Relaxed structures: ZrPtSe2Te2

One point defect at a time was put into ZrPtSe2Te2: Se vacancy (site 3 of 4); Zr vacancy (next to 3 Se and 3 Te). The perfect cell has 36 atoms. Its lattice was held, and the atoms relaxed.

A neutral Se vacancy (site 3 of 4) in ZrPtSe2Te2 (P3m1), 36-atom cell, relaxed in r2SCAN+rVV10:
{"group": "P31m", "cell": {"a": 6.753, "c": 23.552}, "sites": [["Pt", "3c", 0, 0.6665, 0.9862], ["Pt", "3c", 0, 0.6665, 0.7681], ["Se", "1a", 0, 0, 0.8215], ["Se", "2b", "1/3", "2/3", 0.3102], ["Se", "2b", "1/3", "2/3", 0.8214], ["Se", "3c", 0, 0.295, 0.1805], ["Se", "3c", 0, 0.333, 0.4359], ["Te", "1a", 0, 0, 0.0473], ["Te", "1a", 0, 0, 0.5772], ["Te", "2b", "1/3", "2/3", 0.0479], ["Te", "2b", "1/3", "2/3", 0.5772], ["Te", "3c", 0, 0.3331, 0.7087], ["Te", "3c", 0, 0.3331, 0.9264], ["Zr", "3c", 0, 0.6089, 0.2395], ["Zr", "3c", 0, 0.6668, 0.4987]]}

A neutral Se vacancy (site 3 of 4) in ZrPtSe2Te2 (P3m1), 36-atom cell, relaxed in rVV10:
{"group": "P31m", "cell": {"a": 6.861, "c": 23.583}, "sites": [["Pt", "3c", 0, 0.6664, 0.9889], ["Pt", "3c", 0, 0.6665, 0.7655], ["Se", "1a", 0, 0, 0.8205], ["Se", "2b", "1/3", "2/3", 0.3121], ["Se", "2b", "1/3", "2/3", 0.8204], ["Se", "3c", 0, 0.2942, 0.1813], ["Se", "3c", 0, 0.3328, 0.4342], ["Te", "1a", 0, 0, 0.0512], ["Te", "1a", 0, 0, 0.5767], ["Te", "2b", "1/3", "2/3", 0.0521], ["Te", "2b", "1/3", "2/3", 0.5766], ["Te", "3c", 0, 0.333, 0.7048], ["Te", "3c", 0, 0.3331, 0.9273], ["Zr", "3c", 0, 0.6073, 0.2408], ["Zr", "3c", 0, 0.6668, 0.4973]]}

A neutral Zr vacancy (next to 3 Se and 3 Te) in ZrPtSe2Te2 (P3m1), 36-atom cell, relaxed in r2SCAN+rVV10:
{"group": "P31m", "cell": {"a": 6.753, "c": 23.552}, "sites": [["Pt", "1a", 0, 0, 0.7576], ["Pt", "1a", 0, 0, 0.9793], ["Pt", "2b", "1/3", "2/3", 0.7577], ["Pt", "2b", "1/3", "2/3", 0.9794], ["Se", "3c", 0, 0.3326, 0.8107], ["Se", "3c", 0, 0.3337, 0.3137], ["Se", "3c", 0, 0.6669, 0.184], ["Se", "3c", 0, 0.6718, 0.4538], ["Te", "3c", 0, 0.3329, 0.0411], ["Te", "3c", 0, 0.3354, 0.5912], ["Te", "3c", 0, 0.6628, 0.6972], ["Te", "3c", 0, 0.6664, 0.9191], ["Zr", "1a", 0, 0, 0.2499], ["Zr", "2b", "1/3", "2/3", 0.2496], ["Zr", "2b", "1/3", "2/3", 0.505]]}

A neutral Zr vacancy (next to 3 Se and 3 Te) in ZrPtSe2Te2 (P3m1), 36-atom cell, relaxed in rVV10:
{"group": "P31m", "cell": {"a": 6.861, "c": 23.583}, "sites": [["Pt", "1a", 0, 0, 0.7582], ["Pt", "1a", 0, 0, 0.9852], ["Pt", "2b", "1/3", "2/3", 0.7586], ["Pt", "2b", "1/3", "2/3", 0.9852], ["Se", "3c", 0, 0.3326, 0.8134], ["Se", "3c", 0, 0.334, 0.3133], ["Se", "3c", 0, 0.6672, 0.1823], ["Se", "3c", 0, 0.6711, 0.447], ["Te", "3c", 0, 0.3328, 0.5853], ["Te", "3c", 0, 0.333, 0.0484], ["Te", "3c", 0, 0.6629, 0.6965], ["Te", "3c", 0, 0.6664, 0.9231], ["Zr", "1a", 0, 0, 0.2493], ["Zr", "2b", "1/3", "2/3", 0.2486], ["Zr", "2b", "1/3", "2/3", 0.4988]]}
